Relaxed structures from a DFT study of Ga on Sc's site in Sc2O3 (Ia-3)

They can include metastable forms and reference structures, such as a clean host or a free molecule. Learned potentials proposed many of the starting structures, and made any amorphous part.

A periodic cell (GaO96Sc63), relaxed in r2SCAN:
160
Lattice="-9.8336 -9.8336 0 -9.8336 0 -9.8336 0 -9.8336 -9.8336" pbc="T T T"
O -11.173 -11.092 -18.796
O -13.808 -13.349 -18.382
O -16.041 -15.688 -18.273
Sc -12.642 -14.744 -17.211
Sc -11.915 -9.847 -17.228
Sc -14.752 -12.291 -16.859
Sc -9.826 -7.387 -16.872
O -13.457 -10.773 -16.152
O -16.042 -13.809 -16.143
O -10.771 -11.231 -16.055
O -8.544 -8.896 -16.138
O -15.689 -18.272 -16.042
O -13.81 -16.144 -16.041
O -18.272 -16.041 -15.689
O -13.359 -13.463 -15.691
O -11.228 -8.546 -15.71
Sc -12.291 -16.858 -14.751
Sc -14.754 -14.753 -14.753
Sc -12.295 -11.942 -14.758
Sc -9.835 -9.834 -14.754
Sc -17.212 -12.641 -14.745
Sc -7.373 -7.727 -14.749
O -13.349 -18.382 -13.808
O -16.144 -16.041 -13.809
O -11.231 -13.464 -13.814
O -8.443 -11.123 -13.813
O -13.354 -8.547 -13.815
O -10.773 -16.151 -13.457
O -15.69 -13.358 -13.463
O -13.815 -11.231 -13.465
O -8.897 -8.443 -13.462
O -10.772 -6.313 -13.464
O -13.462 -15.69 -13.359
O -8.547 -13.815 -13.354
O -11.125 -10.773 -13.364
O -6.204 -8.896 -13.355
O -18.382 -13.808 -13.349
Sc -14.744 -17.211 -12.641
Sc -9.836 -12.293 -12.647
Sc -16.858 -14.751 -12.292
Sc -11.941 -14.756 -12.294
Sc -12.646 -9.837 -12.294
Sc -7.727 -9.836 -12.292
Sc -2.796 -9.842 -12.282
Sc -11.941 -4.918 -12.294
Sc -9.847 -17.228 -11.916
Sc -14.757 -12.294 -11.941
Sc -4.918 -12.294 -11.941
Sc -9.833 -7.375 -11.941
O -11.093 -18.795 -11.172
O -8.547 -15.71 -11.229
O -13.465 -13.814 -11.231
O -16.055 -10.771 -11.232
O -6.206 -10.77 -11.226
O -11.123 -8.898 -11.23
O -8.545 -5.855 -11.225
O -10.772 -13.363 -11.125
O -18.797 -11.171 -11.093
O -8.898 -11.23 -11.123
O -13.812 -8.444 -11.123
O -3.957 -8.44 -11.121
O -5.853 -6.313 -11.121
O -10.772 -3.53 -11.124
O -11.231 -16.055 -10.772
O -16.152 -13.456 -10.773
O -6.313 -13.463 -10.771
O -13.364 -11.125 -10.773
O -3.531 -11.124 -10.772
O -8.438 -8.546 -10.771
O -11.225 -6.206 -10.771
Sc -7.387 -16.872 -9.827
Sc -9.834 -14.754 -9.835
Sc -12.294 -12.646 -9.835
Sc -17.229 -11.915 -9.848
Sc -7.376 -11.939 -9.832
Sc -14.754 -9.835 -9.834
Sc -9.834 -9.834 -9.834
Sc -4.914 -9.832 -9.834
Sc -2.44 -7.752 -9.82
Sc -12.292 -7.728 -9.836
Sc -7.374 -7.021 -9.833
Sc -9.835 -4.914 -9.833
Sc -4.917 -4.917 -9.834
Sc -12.281 -2.795 -9.842
O -8.443 -13.462 -8.897
O -11.231 -11.122 -8.898
O -16.138 -8.543 -8.896
O -6.304 -8.542 -8.895
O -13.355 -6.204 -8.897
O -3.516 -6.211 -8.895
O -8.437 -3.612 -8.897
O -0.872 -8.495 -8.575
O -8.896 -16.138 -8.545
O -13.815 -13.355 -8.547
O -15.711 -11.228 -8.548
O -5.856 -11.224 -8.545
O -10.77 -8.437 -8.546
O -8.896 -6.305 -8.543
O -8.575 -0.871 -8.496
O -11.123 -13.812 -8.443
O -8.545 -10.77 -8.438
O -13.462 -8.897 -8.443
O -3.613 -8.897 -8.436
O -6.203 -5.853 -8.438
O -11.121 -3.957 -8.439
Sc -9.82 -2.439 -7.752
Sc -9.835 -12.292 -7.727
Sc -14.75 -7.373 -7.728
Sc -4.911 -7.373 -7.726
Sc -7.727 -14.75 -7.374
Sc -16.873 -9.825 -7.387
Sc -11.941 -9.831 -7.376
Sc -7.022 -9.83 -7.374
Sc -7.727 -4.911 -7.374
Sc -2.81 -4.917 -7.377
Sc -9.832 -7.374 -7.021
Sc -4.925 -2.456 -7.027
O -13.464 -10.772 -6.314
O -8.543 -8.895 -6.304
O -11.121 -5.853 -6.314
O -1.285 -5.86 -6.319
O -6.206 -3.977 -6.309
O -8.896 -13.355 -6.204
O -10.771 -11.224 -6.206
O -5.853 -8.436 -6.203
O -3.978 -6.309 -6.205
O -8.895 -3.516 -6.211
O -6.314 -11.12 -5.853
O -11.225 -8.544 -5.855
O -8.438 -6.203 -5.854
O -3.524 -3.627 -5.859
O -6.319 -1.285 -5.861
Sc -12.295 -11.941 -4.919
Sc -9.833 -9.834 -4.914
Sc -4.917 -9.834 -4.917
Sc -7.373 -7.725 -4.91
Sc -2.457 -7.026 -4.924
Sc -9.834 -4.917 -4.918
Sc -4.915 -4.914 -4.915
Sc 0 -4.917 -4.917
Sc -7.377 -2.809 -4.917
Sc -4.917 0 -4.918
O -8.44 -11.121 -3.957
O -6.309 -6.205 -3.977
O -1.396 -3.626 -3.978
O -8.897 -8.437 -3.613
O -5.858 -3.523 -3.627
O -3.979 -1.396 -3.627
O -11.124 -10.772 -3.531
O -6.211 -8.894 -3.516
O -3.627 -5.858 -3.525
Sc -9.843 -12.281 -2.796
Sc -4.916 -7.376 -2.809
Sc -7.026 -4.923 -2.457
Sc -7.752 -9.82 -2.44
O -3.627 -3.978 -1.396
O -5.86 -6.318 -1.286
O -8.494 -8.575 -0.873
Sc -4.917 -4.917 0
Ga 0 0 -0.001

A periodic cell (GaO96Sc63, charge +2), relaxed in r2SCAN:
160
Lattice="-9.8336 -9.8336 0 -9.8336 0 -9.8336 0 -9.8336 -9.8336" pbc="T T T"
Ga -9.737 -9.708 -19.388
O -11.175 -11.06 -18.708
O -13.801 -13.322 -18.383
O -16.042 -15.664 -18.268
Sc -12.653 -14.733 -17.217
Sc -11.968 -9.858 -17.18
Sc -14.777 -12.296 -16.854
Sc -9.833 -7.354 -16.848
O -8.568 -8.917 -16.178
O -15.713 -18.269 -16.056
O -16.068 -13.797 -16.13
O -13.488 -10.775 -16.134
O -13.825 -16.135 -16.05
O -10.791 -11.244 -16.034
O -18.292 -16.044 -15.687
O -13.381 -13.462 -15.69
O -11.239 -8.543 -15.719
Sc -12.307 -16.857 -14.775
Sc -14.773 -14.751 -14.761
Sc -9.851 -14.742 -14.764
Sc -4.954 -9.834 -14.78
Sc -17.242 -12.632 -14.726
Sc -12.318 -11.952 -14.739
Sc -9.856 -9.85 -14.747
Sc -7.391 -7.729 -14.746
O -13.389 -18.389 -13.855
O -16.162 -16.048 -13.817
O -11.251 -13.474 -13.814
O -8.463 -11.128 -13.819
O -13.379 -8.547 -13.817
O -10.78 -16.147 -13.477
O -15.729 -13.368 -13.456
O -13.855 -11.235 -13.457
O -8.914 -8.446 -13.48
O -10.784 -6.304 -13.469
O -13.476 -15.702 -13.374
O -8.558 -13.821 -13.363
O -11.149 -10.781 -13.353
O -6.218 -8.902 -13.367
O -18.43 -13.79 -13.34
Sc -14.755 -17.213 -12.664
Sc -9.85 -12.307 -12.646
Sc -2.891 -9.902 -12.396
Sc -16.89 -14.773 -12.31
Sc -11.957 -14.77 -12.313
Sc -12.672 -9.839 -12.299
Sc -7.738 -9.843 -12.301
Sc -11.956 -4.924 -12.292
Sc -9.776 -17.145 -11.969
Sc -14.787 -12.315 -11.954
Sc -9.846 -7.38 -11.953
Sc -4.932 -12.304 -11.942
O -10.931 -19.011 -11.457
O -13.483 -13.822 -11.254
O -8.543 -15.682 -11.229
O -16.265 -10.841 -11.178
O -6.208 -10.763 -11.229
O -11.149 -8.886 -11.244
O -3.86 -8.442 -11.155
O -8.555 -5.865 -11.23
O -10.799 -13.397 -11.127
O -8.909 -11.239 -11.133
O -13.838 -8.443 -11.13
O -5.858 -6.351 -11.132
O -10.703 -3.455 -11.122
O -11.224 -16.157 -10.809
O -16.137 -13.512 -10.763
O -6.307 -13.455 -10.775
O -13.449 -11.127 -10.78
O -3.53 -11.117 -10.798
O -8.455 -8.554 -10.788
O -11.233 -6.18 -10.778
Sc -9.85 -9.835 -9.855
Sc -4.911 -4.963 -9.857
Sc -7.373 -16.825 -9.809
Sc -9.854 -14.754 -9.826
Sc -4.905 -14.728 -9.833
Sc -12.329 -12.651 -9.848
Sc -7.387 -11.938 -9.841
Sc -14.769 -9.791 -9.848
Sc -4.923 -9.845 -9.836
Sc -12.3 -7.714 -9.847
Sc -2.511 -7.715 -9.781
Sc -7.387 -7.041 -9.842
Sc -9.83 -4.922 -9.841
Sc -12.271 -2.752 -9.835
Sc -17.022 -12.047 -9.673
O -8.46 -13.469 -8.912
O -11.255 -11.126 -8.937
O -6.31 -8.553 -8.906
O -16.154 -8.532 -8.896
O -13.36 -6.194 -8.9
O -3.513 -6.233 -8.897
O -8.437 -3.624 -8.884
O -13.847 -13.384 -8.559
O -10.791 -8.436 -8.564
O -0.908 -8.448 -8.601
O -8.903 -6.308 -8.556
O -8.514 -0.928 -8.606
O -8.91 -16.132 -8.536
O -11.151 -13.819 -8.458
O -15.647 -11.222 -8.52
O -5.861 -11.221 -8.548
O -8.561 -10.773 -8.457
O -13.486 -8.89 -8.468
O -11.119 -3.947 -8.451
O -3.634 -8.899 -8.432
O -6.206 -5.866 -8.445
Sc -9.85 -12.291 -7.755
Sc -14.754 -7.35 -7.734
Sc -4.942 -7.388 -7.711
Sc -9.854 -2.47 -7.733
Sc -7.739 -14.732 -7.37
Sc -16.855 -9.797 -7.367
Sc -11.955 -9.829 -7.414
Sc -7.044 -9.839 -7.387
Sc -7.733 -4.939 -7.366
Sc -2.821 -4.923 -7.374
Sc -9.853 -7.37 -7.042
Sc -4.916 -2.486 -7.007
O -10.77 -11.212 -6.258
O -13.482 -10.773 -6.344
O -8.56 -8.892 -6.322
O -1.298 -5.853 -6.317
O -11.135 -5.847 -6.328
O -6.219 -3.984 -6.312
O -8.918 -13.343 -6.203
O -5.872 -8.443 -6.2
O -3.99 -6.318 -6.208
O -8.903 -3.521 -6.216
O -11.238 -8.542 -5.877
O -8.453 -6.206 -5.863
O -3.538 -3.647 -5.877
O -6.341 -1.288 -5.882
O -6.359 -11.111 -5.839
Sc -12.329 -11.932 -5.003
Sc -9.86 -9.812 -4.959
Sc -4.941 -9.841 -4.912
Sc -7.383 -7.709 -4.939
Sc -2.471 -7.028 -4.923
Sc -4.93 -4.924 -4.918
Sc -0.006 -4.919 -4.92
Sc -7.394 -2.81 -4.918
O -6.316 -6.209 -3.982
O -1.429 -3.611 -3.99
O -8.485 -11.113 -3.833
O -11.231 -10.765 -3.694
O -4.033 -1.414 -3.667
O -8.894 -8.398 -3.643
O -5.868 -3.528 -3.633
O -6.234 -8.894 -3.489
O -3.632 -5.85 -3.521
Sc -10.004 -12.265 -2.898
Sc -4.922 -7.357 -2.808
Sc -7.768 -9.716 -2.468
Sc -7.02 -4.906 -2.464
O -10.03 -10.395 -1.499
O -3.599 -3.959 -1.387
O -5.857 -6.301 -1.285
O -8.501 -8.533 -0.824

A periodic cell (GaO96Sc63, charge -2), relaxed in r2SCAN:
160
Lattice="-9.8336 -9.8336 0 -9.8336 0 -9.8336 0 -9.8336 -9.8336" pbc="T T T"
Sc -14.755 -14.757 -19.662
O -13.835 -13.383 -18.37
O -11.493 -11.288 -18.421
O -16.033 -15.69 -18.267
Sc -12.643 -14.753 -17.207
Sc -11.967 -9.8 -17.19
Sc -9.851 -7.392 -16.888
Sc -14.724 -12.281 -16.849
O -16.025 -13.809 -16.138
O -13.466 -10.752 -16.096
O -8.547 -8.886 -16.141
O -15.692 -18.265 -16.032
O -13.811 -16.138 -16.024
O -10.73 -11.214 -15.949
O -18.268 -16.034 -15.695
O -13.337 -13.449 -15.679
O -11.206 -8.525 -15.637
Sc -14.758 -19.66 -14.755
Sc -17.209 -12.641 -14.754
Sc -7.376 -7.715 -14.757
Sc -12.282 -16.847 -14.722
Sc -14.736 -14.734 -14.735
Sc -9.832 -14.735 -14.749
Sc -12.274 -11.918 -14.733
Sc -14.75 -9.832 -14.734
Sc -9.826 -9.816 -14.738
O -13.385 -18.368 -13.833
O -16.14 -16.022 -13.81
O -11.215 -13.438 -13.799
O -8.42 -11.112 -13.794
O -13.355 -8.536 -13.803
O -10.753 -16.095 -13.465
O -10.77 -6.305 -13.458
O -18.371 -13.836 -13.387
O -8.536 -13.8 -13.355
O -15.68 -13.335 -13.449
O -13.799 -11.215 -13.439
O -6.21 -8.888 -13.358
O -8.879 -8.42 -13.448
O -13.451 -15.678 -13.337
O -11.11 -10.752 -13.317
Sc -14.755 -17.206 -12.641
Sc -9.822 -12.275 -12.636
Sc -16.849 -14.72 -12.281
Sc -11.918 -14.732 -12.273
Sc -12.636 -9.822 -12.277
Sc -7.716 -9.823 -12.284
Sc -2.813 -9.809 -12.298
Sc -11.939 -4.907 -12.288
Sc -9.797 -17.19 -11.966
Sc -14.733 -12.271 -11.917
Sc -4.908 -12.285 -11.939
Sc -9.826 -7.363 -11.937
O -11.292 -18.414 -11.493
O -18.404 -11.509 -11.3
O -8.526 -15.631 -11.206
O -13.438 -13.798 -11.214
O -6.205 -10.775 -11.226
O -15.947 -10.725 -11.214
O -11.11 -8.884 -11.215
O -8.534 -5.854 -11.233
O -10.753 -13.315 -11.11
O -8.885 -11.214 -11.111
O -4.062 -8.454 -11.116
O -13.792 -8.419 -11.114
O -5.854 -6.295 -11.123
O -10.776 -3.523 -11.123
O -16.094 -13.464 -10.75
O -6.306 -13.454 -10.769
O -13.316 -11.109 -10.753
O -3.523 -11.122 -10.776
O -8.435 -8.537 -10.766
O -11.226 -6.205 -10.778
O -11.214 -15.947 -10.728
Sc -7.391 -16.884 -9.853
Sc -2.442 -7.698 -9.868
Sc -14.735 -14.748 -9.832
Sc -9.816 -14.736 -9.826
Sc -12.277 -12.634 -9.822
Sc -17.191 -11.966 -9.798
Sc -7.364 -11.935 -9.826
Sc -14.738 -9.824 -9.816
Sc -9.825 -9.824 -9.825
Sc -4.907 -9.832 -9.827
Sc -12.284 -7.715 -9.824
Sc -7.368 -7.017 -9.831
Sc -9.828 -4.905 -9.834
Sc -12.298 -2.813 -9.811
O -8.42 -13.447 -8.878
O -11.215 -11.108 -8.885
O -16.141 -8.545 -8.886
O -6.327 -8.544 -8.888
O -13.359 -6.209 -8.89
O -3.529 -6.197 -8.895
O -8.437 -3.669 -8.892
O -8.888 -16.141 -8.548
O -13.802 -13.354 -8.536
O -15.632 -11.203 -8.525
O -5.855 -11.232 -8.534
O -10.765 -8.434 -8.539
O -1.047 -8.379 -8.522
O -8.889 -6.327 -8.546
O -11.118 -4.059 -8.456
O -11.113 -13.791 -8.42
O -8.538 -10.764 -8.436
O -13.448 -8.876 -8.42
O -3.668 -8.89 -8.436
O -6.203 -5.849 -8.44
O -8.513 -1.055 -8.365
Sc -9.824 -12.283 -7.716
Sc -14.758 -7.375 -7.716
Sc -4.917 -7.376 -7.731
Sc -9.866 -2.441 -7.699
Sc -7.717 -14.757 -7.377
Sc -16.886 -9.851 -7.391
Sc -11.937 -9.824 -7.365
Sc -7.019 -9.829 -7.367
Sc -7.732 -4.916 -7.377
Sc -2.806 -4.92 -7.378
Sc -9.831 -7.367 -7.018
Sc -4.91 -2.449 -7.017
O -13.456 -10.768 -6.305
O -8.546 -8.887 -6.328
O -11.123 -5.853 -6.296
O -1.29 -5.851 -6.312
O -6.204 -3.975 -6.312
O -8.89 -13.359 -6.211
O -10.778 -11.225 -6.206
O -5.85 -8.438 -6.202
O -3.978 -6.31 -6.204
O -8.896 -3.529 -6.198
O -6.297 -11.122 -5.855
O -11.235 -8.532 -5.855
O -3.522 -3.63 -5.851
O -8.44 -6.203 -5.85
O -6.308 -1.289 -5.849
Sc -9.829 -14.755 -4.926
Sc -12.287 -11.938 -4.908
Sc -9.835 -9.827 -4.907
Sc -7.378 -7.732 -4.915
Sc -2.451 -7.017 -4.91
Sc -4.919 -4.917 -4.918
Sc -7.378 -2.804 -4.923
O -8.458 -11.116 -4.065
O -6.313 -6.203 -3.977
O -1.4 -3.642 -3.991
O -8.894 -8.437 -3.67
O -5.851 -3.52 -3.631
O -3.991 -1.398 -3.642
O -11.124 -10.774 -3.523
O -6.2 -8.896 -3.53
O -3.632 -5.851 -3.522
Sc -9.81 -12.297 -2.813
Sc -4.923 -7.378 -2.805
Sc -7.017 -4.907 -2.451
Sc -7.701 -9.87 -2.439
O -3.642 -3.989 -1.4
O -5.849 -6.307 -1.29
O -8.364 -8.51 -1.057
Ga -0.192 -0.17 -0.167

A periodic cell (GaO96Sc63, charge -1, atomic moments summing to 0.8 μB), relaxed in r2SCAN:
160
Lattice="-9.8336 -9.8336 0 -9.8336 0 -9.8336 0 -9.8336 -9.8336" pbc="T T T"
O -11.177 -11.088 -18.8
O -13.811 -13.348 -18.383
O -16.04 -15.686 -18.269
Sc -12.645 -14.745 -17.212
Sc -11.913 -9.844 -17.231
Sc -14.751 -12.29 -16.856
Sc -9.824 -7.386 -16.869
O -13.457 -10.77 -16.155
O -16.039 -13.81 -16.145
O -10.769 -11.23 -16.055
O -8.543 -8.896 -16.137
O -15.686 -18.268 -16.038
O -13.811 -16.145 -16.038
O -18.267 -16.039 -15.687
O -13.356 -13.463 -15.69
O -11.229 -8.546 -15.71
Sc -14.752 -14.752 -14.752
Sc -12.293 -11.939 -14.758
Sc -9.835 -9.833 -14.754
Sc -12.29 -16.855 -14.749
Sc -17.213 -12.644 -14.745
Sc -7.373 -7.729 -14.745
O -13.347 -18.384 -13.81
O -16.144 -16.038 -13.81
O -11.233 -13.465 -13.815
O -8.441 -11.122 -13.814
O -13.352 -8.548 -13.817
O -10.769 -16.152 -13.455
O -15.689 -13.355 -13.464
O -13.816 -11.232 -13.467
O -8.899 -8.442 -13.462
O -10.768 -6.314 -13.465
O -13.463 -15.689 -13.355
O -8.548 -13.816 -13.353
O -11.124 -10.771 -13.363
O -6.201 -8.899 -13.351
O -18.385 -13.809 -13.348
Sc -14.744 -17.212 -12.644
Sc -9.836 -12.293 -12.649
Sc -11.938 -14.756 -12.293
Sc -16.855 -14.749 -12.291
Sc -12.649 -9.837 -12.294
Sc -7.731 -9.836 -12.292
Sc -2.799 -9.845 -12.282
Sc -11.939 -4.92 -12.295
Sc -9.845 -17.231 -11.912
Sc -14.756 -12.294 -11.939
Sc -4.921 -12.295 -11.939
Sc -9.832 -7.375 -11.937
O -11.089 -18.8 -11.176
O -8.547 -15.709 -11.23
O -13.465 -13.816 -11.23
O -16.054 -10.769 -11.231
O -6.205 -10.769 -11.227
O -11.121 -8.899 -11.232
O -8.546 -5.853 -11.227
O -10.77 -13.361 -11.122
O -18.801 -11.175 -11.088
O -8.899 -11.232 -11.12
O -13.815 -8.443 -11.123
O -3.959 -8.44 -11.121
O -5.85 -6.313 -11.12
O -10.771 -3.53 -11.123
O -11.232 -16.054 -10.769
O -16.154 -13.456 -10.77
O -6.316 -13.465 -10.769
O -13.361 -11.124 -10.771
O -3.529 -11.125 -10.772
O -8.436 -8.547 -10.769
O -11.228 -6.205 -10.769
Sc -7.385 -16.868 -9.825
Sc -9.833 -14.754 -9.835
Sc -12.294 -12.649 -9.834
Sc -17.23 -11.912 -9.844
Sc -7.375 -11.936 -9.831
Sc -14.754 -9.835 -9.833
Sc -9.834 -9.834 -9.834
Sc -4.914 -9.833 -9.835
Sc -2.437 -7.755 -9.823
Sc -12.293 -7.731 -9.836
Sc -7.374 -7.019 -9.833
Sc -9.835 -4.914 -9.833
Sc -4.917 -4.917 -9.834
Sc -12.282 -2.8 -9.842
O -8.44 -13.463 -8.899
O -11.232 -11.121 -8.899
O -16.139 -8.543 -8.896
O -6.307 -8.543 -8.897
O -13.352 -6.203 -8.899
O -3.513 -6.212 -8.898
O -8.436 -3.614 -8.899
O -0.867 -8.492 -8.58
O -8.896 -16.138 -8.545
O -13.818 -13.354 -8.547
O -15.709 -11.227 -8.546
O -5.853 -11.224 -8.545
O -10.768 -8.436 -8.547
O -8.898 -6.306 -8.545
O -8.579 -0.867 -8.492
O -11.122 -13.814 -8.44
O -8.547 -10.768 -8.436
O -13.463 -8.898 -8.441
O -3.614 -8.898 -8.437
O -6.203 -5.852 -8.437
O -11.121 -3.958 -8.438
Sc -9.823 -2.437 -7.755
Sc -9.835 -12.292 -7.731
Sc -14.747 -7.372 -7.729
Sc -4.911 -7.374 -7.729
Sc -7.729 -14.747 -7.373
Sc -16.868 -9.823 -7.385
Sc -11.937 -9.831 -7.375
Sc -7.019 -9.83 -7.374
Sc -7.73 -4.912 -7.375
Sc -2.812 -4.918 -7.377
Sc -9.832 -7.375 -7.019
Sc -4.924 -2.455 -7.023
O -13.466 -10.769 -6.317
O -8.544 -8.896 -6.304
O -11.12 -5.851 -6.314
O -1.283 -5.858 -6.32
O -6.205 -3.979 -6.312
O -8.9 -13.353 -6.203
O -10.768 -11.225 -6.206
O -5.851 -8.435 -6.201
O -3.979 -6.312 -6.204
O -8.899 -3.515 -6.212
O -6.316 -11.119 -5.851
O -11.227 -8.545 -5.853
O -8.435 -6.202 -5.852
O -3.523 -3.63 -5.858
O -6.321 -1.283 -5.858
Sc -12.295 -11.939 -4.923
Sc -9.833 -9.835 -4.914
Sc -4.917 -9.834 -4.917
Sc -7.375 -7.729 -4.909
Sc -2.455 -7.023 -4.923
Sc -9.834 -4.917 -4.917
Sc -4.916 -4.916 -4.916
Sc 0 -4.917 -4.917
Sc -7.378 -2.812 -4.918
Sc -4.917 0 -4.917
O -8.438 -11.121 -3.958
O -6.311 -6.204 -3.978
O -1.401 -3.628 -3.98
O -8.899 -8.437 -3.613
O -5.857 -3.523 -3.63
O -3.981 -1.4 -3.63
O -11.124 -10.771 -3.531
O -6.211 -8.897 -3.513
O -3.629 -5.857 -3.523
Sc -9.844 -12.281 -2.799
Sc -4.917 -7.377 -2.812
Sc -7.022 -4.923 -2.456
Sc -7.754 -9.823 -2.437
O -3.628 -3.98 -1.399
O -5.857 -6.319 -1.284
O -8.491 -8.579 -0.867
Sc -4.917 -4.917 0
Ga 0.001 0.001 0.001

A periodic cell (GaO48Sc31, charge +2), relaxed in HSE06:
80
Lattice="0 0 -9.8336 0 9.8336 0 9.8336 0 0" pbc="T T T"
Sc 4.94 0.029 -9.826
Sc 7.353 2.129 -9.769
Sc 2.491 2.815 -9.798
Sc 0.028 4.904 -9.816
Sc 4.968 4.889 -9.831
Sc 7.399 7.064 -9.829
Sc 2.684 7.624 -9.657
Ga 0.126 0.107 -9.551
O 3.565 1.289 -8.877
O 6.35 3.604 -8.874
O 1.414 6.207 -8.884
O 8.499 8.578 -8.873
O 8.953 1.366 -8.605
O 1.346 8.899 -8.599
O 0.959 3.538 -8.523
O 8.559 5.867 -8.457
O 5.879 6.3 -8.537
O 4.054 8.451 -8.494
O 6.225 0.937 -8.442
O 3.66 3.975 -8.421
Sc 4.928 2.461 -7.695
Sc 0.002 7.357 -7.742
Sc 2.836 0.025 -7.351
Sc 7.047 4.92 -7.359
Sc 7.733 9.8 -7.364
Sc 2.126 4.911 -7.346
Sc 0.026 2.474 -7.012
Sc 4.935 7.337 -6.984
O 1.298 0.916 -6.324
O 8.562 3.97 -6.305
O 3.625 5.857 -6.271
O 6.208 8.877 -6.306
O 3.975 1.382 -6.197
O 5.876 3.52 -6.198
O 0.951 6.31 -6.197
O 8.924 8.438 -6.233
O 8.463 1.288 -5.887
O 6.306 6.182 -5.859
O 1.4 3.614 -5.849
O 3.496 8.544 -5.844
Sc 7.359 7.714 -4.972
Sc 9.824 0.002 -4.929
Sc 2.475 2.117 -4.913
Sc 7.391 2.796 -4.92
Sc 0.019 4.911 -4.91
Sc 4.924 4.899 -4.906
Sc 2.444 7.027 -4.872
Sc 4.9 9.818 -4.919
O 6.292 1.269 -3.994
O 3.548 3.607 -3.963
O 8.429 6.201 -3.972
O 1.36 8.54 -3.805
O 8.447 8.875 -3.68
O 0.976 1.419 -3.63
O 8.914 3.523 -3.62
O 3.965 6.28 -3.604
O 5.804 8.412 -3.637
O 3.63 0.931 -3.482
O 6.234 3.961 -3.518
O 1.27 5.867 -3.503
Sc 9.679 7.378 -2.883
Sc 4.95 2.464 -2.802
Sc 2.101 0.105 -2.454
Sc 2.819 4.897 -2.461
Sc 7.741 4.885 -2.455
Sc 6.959 9.749 -2.545
Sc 0.087 2.504 -2.118
Sc 4.906 7.332 -2.099
O 8.76 0.635 -1.636
O 9.631 9.287 -1.484
O 1.322 3.969 -1.374
O 6.255 5.855 -1.381
O 5.995 1.376 -1.3
O 4.01 3.496 -1.277
O 8.967 6.328 -1.28
O 3.434 8.823 -1.317
O 8.482 3.523 -0.961
O 6.241 8.533 -0.954
O 3.578 6.16 -0.914
O 1.363 1.294 -0.824

A periodic cell (GaO48Sc31), relaxed in HSE06:
80
Lattice="0 0 -9.8336 0 9.8336 0 9.8336 0 0" pbc="T T T"
Ga 0.002 0.001 -9.828
Sc 4.92 0.001 -9.826
Sc 7.392 2.076 -9.816
Sc 2.451 2.807 -9.813
Sc 0.005 4.917 -9.83
Sc 4.916 4.916 -9.83
O 8.498 8.568 -8.955
O 3.546 1.296 -8.891
O 6.317 3.625 -8.886
O 1.39 6.228 -8.891
O 8.959 1.339 -8.561
O 0.941 3.548 -8.53
O 5.86 6.313 -8.543
O 3.961 8.446 -8.539
O 1.266 8.96 -8.492
O 6.231 0.935 -8.437
O 3.63 3.98 -8.434
O 8.545 5.876 -8.446
Sc 0.013 7.393 -7.752
Sc 4.926 2.461 -7.725
Sc 2.808 0.012 -7.382
Sc 2.108 4.926 -7.365
Sc 7.026 4.927 -7.371
Sc 7.759 9.82 -7.386
Sc 0.017 2.448 -7.023
Sc 4.913 7.378 -7.018
O 1.299 0.937 -6.285
O 8.549 3.975 -6.31
O 3.627 5.861 -6.294
O 6.213 8.893 -6.308
O 3.981 1.391 -6.204
O 5.861 3.535 -6.207
O 0.943 6.316 -6.205
O 8.9 8.442 -6.22
O 8.451 1.291 -5.871
O 6.301 6.209 -5.853
O 3.522 8.545 -5.854
O 1.395 3.628 -5.849
Sc 0.002 0.001 -4.913
Sc 4.918 0 -4.912
Sc 2.465 2.103 -4.907
Sc 7.379 2.811 -4.922
Sc 0.002 4.916 -4.913
Sc 4.917 4.917 -4.91
Sc 2.459 7.024 -4.901
Sc 7.371 7.728 -4.919
O 6.315 1.289 -3.969
O 3.532 3.623 -3.971
O 8.445 6.207 -3.973
O 1.384 8.543 -3.952
O 0.938 1.389 -3.601
O 8.895 3.518 -3.618
O 3.976 6.301 -3.617
O 5.857 8.443 -3.62
O 3.623 0.941 -3.514
O 6.211 3.971 -3.53
O 1.288 5.858 -3.514
O 8.54 8.894 -3.54
Sc 4.923 2.458 -2.806
Sc 9.823 7.384 -2.795
Sc 2.815 4.909 -2.45
Sc 7.728 4.906 -2.459
Sc 2.079 0.011 -2.436
Sc 7.031 9.822 -2.442
Sc 9.825 2.442 -2.07
Sc 4.91 7.372 -2.099
O 1.293 3.957 -1.381
O 6.209 5.854 -1.387
O 3.609 8.9 -1.382
O 8.57 0.875 -1.331
O 5.876 1.387 -1.286
O 3.976 3.517 -1.281
O 8.893 6.285 -1.292
O 0.876 8.498 -1.259
O 1.341 1.267 -0.869
O 8.446 3.606 -0.93
O 3.52 6.212 -0.936
O 6.289 8.539 -0.934
Sc 7.385 7.032 -0.009
Sc 2.444 7.757 -0.007
